Relaxed structures: K2CdSn

In K2CdSn, every Sn atom was replaced by Si or Ge. Each began in the structure of K2CdSn, and the atoms and the lattice relaxed within its symmetry.

K2CdSn (Cmcm), relaxed in PBEsol (VASP):
{"group": "Cmcm", "cell": {"a": 10.815, "b": 8.484, "c": 6.366}, "sites": [["Cd", "4a", 0, 0, 0], ["K", "8g", 0.1732, 0.3556, 0.75], ["Sn", "4c", 0, 0.2676, 0.25]]}

K2CdSn (Cmcm), relaxed in LDA (SIESTA):
{"group": "Cmcm", "cell": {"a": 10.487, "b": 8.32, "c": 6.195}, "sites": [["Cd", "4a", 0, 0, 0], ["K", "8g", 0.1744, 0.3541, 0.75], ["Sn", "4c", 0, 0.2745, 0.25]]}

K2CdSi (Cmcm), relaxed in PBEsol (VASP):
{"group": "Cmcm", "cell": {"a": 10.384, "b": 8.017, "c": 6.181}, "sites": [["Cd", "4a", 0, 0, 0], ["K", "8g", 0.1712, 0.361, 0.75], ["Si", "4c", 0, 0.2527, 0.25]]}

K2CdGe (Cmcm), relaxed in r2SCAN (VASP):
{"group": "Cmcm", "cell": {"a": 10.519, "b": 8.157, "c": 6.261}, "sites": [["Cd", "4a", 0, 0, 0], ["Ge", "4c", 0, 0.256, 0.25], ["K", "8g", 0.1706, 0.3609, 0.75]]}

K2CdGe (Cmcm), relaxed in PBEsol (VASP):
{"group": "Cmcm", "cell": {"a": 10.434, "b": 8.086, "c": 6.202}, "sites": [["Cd", "4a", 0, 0, 0], ["Ge", "4c", 0, 0.2587, 0.25], ["K", "8g", 0.1719, 0.3599, 0.75]]}

K2CdGe (Cmcm), relaxed in LDA (SIESTA):
{"group": "Cmcm", "cell": {"a": 10.116, "b": 7.936, "c": 6.031}, "sites": [["Cd", "4a", 0, 0, 0], ["Ge", "4c", 0, 0.2655, 0.25], ["K", "8g", 0.1723, 0.3592, 0.75]]}

K2CdGe (Cmcm), held on the lattice of K2CdSn, relaxed in r2SCAN (VASP):
{"group": "Cmcm", "cell": {"a": 10.921, "b": 8.587, "c": 6.448}, "sites": [["Cd", "4a", 0, 0, 0], ["Ge", "4c", 0, 0.2438, 0.25], ["K", "8g", 0.1712, 0.3563, 0.75]]}

K2CdGe (Cmcm), held on the lattice of K2CdSn, relaxed in PBEsol (VASP):
{"group": "Cmcm", "cell": {"a": 10.815, "b": 8.484, "c": 6.366}, "sites": [["Cd", "4a", 0, 0, 0], ["Ge", "4c", 0, 0.247, 0.25], ["K", "8g", 0.1722, 0.356, 0.75]]}
